Relaxed structures: CuAlO2

In CuAlO2, one Al atom in 16 was replaced by P, Fe or Pt. All runs used one cell of 64 atoms, in which the atoms and the lattice relaxed.

P substituting for Al in CuAlO2 (R-3m), 1 in 16, relaxed in r2SCAN:
{"group": "R3m", "cell": {"a": 11.45, "c": 16.993}, "sites": [["Al", "9b", 0.0006, 0.5003, 0.2484], ["Al", "9b", 0.0837, 0.1674, 0.9148], ["Al", "9b", 0.1652, 0.0826, 0.5828], ["Al", "18c", 0.0044, 0.2557, 0.2532], ["Cu", "3a", 0, 0, 0.7488], ["Cu", "9b", 0.0869, 0.1738, 0.4178], ["Cu", "9b", 0.1658, 0.0829, 0.0808], ["Cu", "9b", 0.1679, 0.3359, 0.0823], ["Cu", "18c", 0.004, 0.2523, 0.7494], ["O", "3a", 0, 0, 0.6395], ["O", "3a", 0, 0, 0.8581], ["O", "9b", 0.0828, 0.1655, 0.526], ["O", "9b", 0.1, 0.2, 0.3124], ["O", "9b", 0.1538, 0.0769, 0.1926], ["O", "9b", 0.1662, 0.0831, 0.9709], ["O", "9b", 0.1675, 0.3349, 0.1921], ["O", "9b", 0.1678, 0.3357, 0.9717], ["O", "18c", 0.0017, 0.2527, 0.8593], ["O", "18c", 0.005, 0.2496, 0.6395], ["P", "3a", 0, 0, 0.242]]}

P substituting for Al in CuAlO2 (R-3m), 1 in 16, relaxed in PBEsol:
{"group": "R3m", "cell": {"a": 11.46, "c": 16.941}, "sites": [["Al", "9b", 0.0005, 0.5002, 0.9983], ["Al", "9b", 0.0836, 0.1671, 0.6649], ["Al", "9b", 0.1655, 0.0828, 0.3326], ["Al", "18c", 0.0033, 0.2547, 0.0018], ["Cu", "3a", 0, 0, 0.4988], ["Cu", "9b", 0.087, 0.1739, 0.1674], ["Cu", "9b", 0.1664, 0.0832, 0.8311], ["Cu", "9b", 0.1676, 0.3352, 0.8319], ["Cu", "18c", 0.0032, 0.2517, 0.4991], ["O", "3a", 0, 0, 0.3896], ["O", "3a", 0, 0, 0.6079], ["O", "9b", 0.0829, 0.1657, 0.2756], ["O", "9b", 0.0978, 0.1955, 0.0613], ["O", "9b", 0.1571, 0.0785, 0.9422], ["O", "9b", 0.1663, 0.0831, 0.7214], ["O", "9b", 0.1673, 0.3346, 0.9414], ["O", "9b", 0.1675, 0.335, 0.7218], ["O", "18c", 0.0013, 0.2519, 0.6087], ["O", "18c", 0.0042, 0.2497, 0.3895], ["P", "3a", 0, 0, 0.9952]]}

P substituting for Al in CuAlO2 (R-3m), 1 in 16, relaxed in r2SCAN+rVV10:
{"group": "R3m", "cell": {"a": 11.412, "c": 16.968}, "sites": [["Al", "9b", 0.0006, 0.5003, 0.9981], ["Al", "9b", 0.0837, 0.1673, 0.6646], ["Al", "9b", 0.1653, 0.0826, 0.3326], ["Al", "18c", 0.0041, 0.2555, 0.0027], ["Cu", "3a", 0, 0, 0.4986], ["Cu", "9b", 0.0866, 0.1732, 0.1675], ["Cu", "9b", 0.1661, 0.083, 0.8306], ["Cu", "9b", 0.1678, 0.3356, 0.832], ["Cu", "18c", 0.0038, 0.2521, 0.4991], ["O", "3a", 0, 0, 0.3893], ["O", "3a", 0, 0, 0.6078], ["O", "9b", 0.0827, 0.1655, 0.2757], ["O", "9b", 0.0997, 0.1994, 0.0621], ["O", "9b", 0.1544, 0.0772, 0.9424], ["O", "9b", 0.1662, 0.0831, 0.7208], ["O", "9b", 0.1674, 0.3347, 0.9417], ["O", "9b", 0.1677, 0.3354, 0.7215], ["O", "18c", 0.0017, 0.2525, 0.6088], ["O", "18c", 0.0049, 0.2496, 0.3893], ["P", "3a", 0, 0, 0.9923]]}

Fe substituting for Al in CuAlO2 (R-3m), 1 in 16, spin-polarized, relaxed in r2SCAN:
{"group": "R-3m", "cell": {"a": 11.429, "c": 16.948}, "sites": [["Al", "9d", 0, 0.5, 0.5], ["Al", "18g", 0, 0.252, 0.5], ["Al", "18h", 0.0831, 0.1663, 0.1667], ["Cu", "3a", 0, 0, 0], ["Cu", "9e", 0, 0.5, 0], ["Cu", "18f", 0, 0.2492, 0], ["Cu", "18h", 0.085, 0.17, 0.6671], ["Fe", "3b", 0, 0, 0.5], ["O", "6c", 0, 0, 0.1099], ["O", "18h", 0.0007, 0.5004, 0.8904], ["O", "18h", 0.0832, 0.1663, 0.7766], ["O", "18h", 0.0883, 0.1766, 0.5582], ["O", "36i", 0.0011, 0.2498, 0.89]]}

Fe substituting for Al in CuAlO2 (R-3m), 1 in 16, spin-polarized, relaxed in PBEsol:
{"group": "R-3m", "cell": {"a": 11.445, "c": 16.902}, "sites": [["Al", "9d", 0, 0.5, 0.5], ["Al", "18g", 0, 0.2516, 0.5], ["Al", "18h", 0.0832, 0.1664, 0.1667], ["Cu", "3a", 0, 0, 0], ["Cu", "9e", 0, 0.5, 0], ["Cu", "18f", 0, 0.2492, 0], ["Cu", "18h", 0.0852, 0.1704, 0.667], ["Fe", "3b", 0, 0, 0.5], ["O", "6c", 0, 0, 0.1096], ["O", "18h", 0.0007, 0.5003, 0.8907], ["O", "18h", 0.0832, 0.1663, 0.7763], ["O", "18h", 0.0884, 0.1767, 0.5586], ["O", "36i", 0.0011, 0.2498, 0.8903]]}

Fe substituting for Al in CuAlO2 (R-3m), 1 in 16, spin-polarized, relaxed in r2SCAN+rVV10:
{"group": "R-3m", "cell": {"a": 11.393, "c": 16.927}, "sites": [["Al", "9d", 0, 0.5, 0.5], ["Al", "18g", 0, 0.252, 0.5], ["Al", "18h", 0.0831, 0.1663, 0.1667], ["Cu", "3a", 0, 0, 0], ["Cu", "9e", 0, 0.5, 0], ["Cu", "18f", 0, 0.2492, 0], ["Cu", "18h", 0.0849, 0.1698, 0.6671], ["Fe", "3b", 0, 0, 0.5], ["O", "6c", 0, 0, 0.1098], ["O", "18h", 0.0007, 0.5003, 0.8905], ["O", "18h", 0.0832, 0.1663, 0.7765], ["O", "18h", 0.0883, 0.1765, 0.5584], ["O", "36i", 0.0011, 0.2498, 0.8901]]}

Pt substituting for Al in CuAlO2 (R-3m), 1 in 16, spin-polarized, relaxed in r2SCAN:
{"group": "R-3m", "cell": {"a": 11.475, "c": 16.969}, "sites": [["Al", "9d", 0, 0.5, 0.5], ["Al", "18g", 0, 0.2543, 0.5], ["Al", "18h", 0.0829, 0.1659, 0.1667], ["Cu", "3a", 0, 0, 0], ["Cu", "9e", 0, 0.5, 0], ["Cu", "18f", 0, 0.2489, 0], ["Cu", "18h", 0.0864, 0.1727, 0.6678], ["O", "6c", 0, 0, 0.1099], ["O", "18h", 0.0012, 0.5006, 0.8905], ["O", "18h", 0.083, 0.1661, 0.7769], ["O", "18h", 0.0926, 0.1851, 0.5594], ["O", "36i", 0.0019, 0.2496, 0.8899], ["Pt", "3b", 0, 0, 0.5]]}

Pt substituting for Al in CuAlO2 (R-3m), 1 in 16, spin-polarized, relaxed in PBEsol:
{"group": "R-3m", "cell": {"a": 11.485, "c": 16.932}, "sites": [["Al", "9d", 0, 0.5, 0.5], ["Al", "18g", 0, 0.2539, 0.5], ["Al", "18h", 0.083, 0.166, 0.1666], ["Cu", "3a", 0, 0, 0], ["Cu", "9e", 0, 0.5, 0], ["Cu", "18f", 0, 0.2491, 0], ["Cu", "18h", 0.0864, 0.1727, 0.6679], ["O", "6c", 0, 0, 0.1095], ["O", "18h", 0.001, 0.5005, 0.8907], ["O", "18h", 0.0831, 0.1661, 0.7767], ["O", "18h", 0.0921, 0.1841, 0.5598], ["O", "36i", 0.0018, 0.2497, 0.8903], ["Pt", "3b", 0, 0, 0.5]]}

Pt substituting for Al in CuAlO2 (R-3m), 1 in 16, spin-polarized, relaxed in r2SCAN+rVV10:
{"group": "R-3m", "cell": {"a": 11.437, "c": 16.948}, "sites": [["Al", "9d", 0, 0.5, 0.5], ["Al", "18g", 0, 0.2542, 0.5], ["Al", "18h", 0.083, 0.1659, 0.1666], ["Cu", "3a", 0, 0, 0], ["Cu", "9e", 0, 0.5, 0], ["Cu", "18f", 0, 0.2489, 0], ["Cu", "18h", 0.0862, 0.1724, 0.6678], ["O", "6c", 0, 0, 0.1097], ["O", "18h", 0.0011, 0.5006, 0.8905], ["O", "18h", 0.083, 0.1661, 0.7768], ["O", "18h", 0.0926, 0.1851, 0.5596], ["O", "36i", 0.0019, 0.2497, 0.89], ["Pt", "3b", 0, 0, 0.5]]}
